Relaxed structures: InGaAl2N4

The Al and Ga atoms of InGaAl2N4 were arranged in different patterns on the sites that they share. All patterns used one cell of 16 atoms with 6 of these sites, and the atoms and the lattice relaxed.

InGaAl2N4 (I-42m), relaxed in PBE (VASP):
{"group": "I-42m", "cell": {"a": 4.604, "c": 9.14}, "sites": [["Al", "4d", 0, 0.5, 0.25], ["Ga", "2b", 0, 0, 0.5], ["In", "2a", 0, 0, 0], ["N", "8i", 0.2324, 0.2324, 0.3617]]}

InGaAl2N4 (P1), relaxed in PBE (VASP):
16
Lattice="-2.3024 2.3027 4.5682 2.3021 -2.3017 4.5676 4.605 4.6048 0.0004" pbc="T T T"
N 3.536 3.433 1.038
N 0.977 1.258 1.082
In 2.263 0.023 2.281
Ga 4.58 2.341 2.284
N -1.073 1.299 3.525
N 3.471 1.293 3.514
N 1.04 3.345 3.485
N 5.645 3.403 3.556
Al 2.279 -2.263 4.564
Al -0.025 0.042 4.569
Ga 4.565 0.024 4.568
Al 2.261 2.33 4.572
N 1.228 1.077 5.626
N 3.338 3.57 5.582
Al 2.263 0.027 6.852
In 4.579 2.345 6.855

InGaAl2N4 (Ama2), relaxed in PBE (VASP):
{"group": "Ama2", "cell": {"a": 6.515, "b": 6.517, "c": 9.125}, "sites": [["Al", "4a", 0, 0, 0.9934], ["Al", "4b", 0.25, 0.2495, 0.243], ["Ga", "4a", 0, 0, 0.4926], ["In", "4b", 0.25, 0.2504, 0.7431], ["N", "4b", 0.25, 0.024, 0.1083], ["N", "4b", 0.25, 0.476, 0.1132], ["N", "8c", 0.0241, 0.2563, 0.3752]]}
